Relaxed structures: KAuC2

In KAuC2, a fraction x of the K atoms was replaced by Rb. Every composition used one cell of 8 atoms with 2 of these sites, and the atoms and the lattice relaxed.

RbKAu2C4 (I4/mmm), relaxed in PBEsol (our DFT code):
{"group": "I4/mmm", "cell": {"a": 6.158, "c": 10.357}, "sites": [["Au", "4d", 0, 0.5, 0.25], ["C", "8g", 0, 0.5, 0.0602], ["K", "2b", 0, 0, 0.5], ["Rb", "2a", 0, 0, 0]]}

RbKAu2C4 (I4/mmm), relaxed in TM (VASP):
{"group": "I4/mmm", "cell": {"a": 6.096, "c": 10.402}, "sites": [["Au", "4d", 0, 0.5, 0.25], ["C", "8g", 0, 0.5, 0.0599], ["K", "2b", 0, 0, 0.5], ["Rb", "2a", 0, 0, 0]]}
